PtInSn (P-4m2)

This crystal was built from PtInSn (Pmmn; itself made from PtIn2 by substitution) by rearranging the In and Sn atoms into a pattern of space group P-4m2.

Method
VASP relaxed the cell in PBEsol, with PBE PAW potentials (In_d, Sn_d, Pt), a 450 eV cutoff, Gaussian smearing of 0.1 eV. A copy was also relaxed with the machine-learned potential PET-OMat-S.

Computing times, on virtual CPUs of a shared server
Method | k-points | One run
PBEsol (VASP) | 7×7×3 | 2.4 min on 2 CPUs
PET-OMat-S | n/a | under 1 s on 1 CPU
One run is the wall time to compute the 12-atom cell from scratch, at fixed geometry with those k-points, plus any analysis of its bands, orbitals and charges, which differs between methods.

The density of states is a broadened average over interpolated bands, and can be 20% or more from the value at the Fermi level itself. The k-mesh alone can make changes of about 3% in the density of states, so its trend here is hardly resolved.

Structure
The crystal is tetragonal, P-4m2 (No. 115), with a = 4.534 Å, c = 12.787 Å. Its sites are In 1b (1/2, 1/2, 0), 2f (1/2, 1/2, 0.2491), 1a (0, 0, 0); Sn 2e (0, 0, 0.2485), 1d (0, 0, 1/2), 1c (1/2, 1/2, 1/2); Pt 2g (1/2, 0, 0.1276), 2g (0, 1/2, 0.3767).

Properties
Formation energy (eV/atom): PBEsol gives −0.504, PET-OMat-S gives −0.485
Volume per atom (Å³): PBEsol gives 21.90, PET-OMat-S gives 22.85
Bulk modulus (GPa): PET-OMat-S gives 89
Density of states within 0.4 eV of E_F (states/eV per atom): PBEsol gives 0.33

It has no band gap in PBEsol.

Stability
At 0 K, PET-OMat-S finds no imaginary vibration in a supercell of 48 atoms. In PBEsol another ordering, of space group I-4m2, lies 10 meV/atom lower.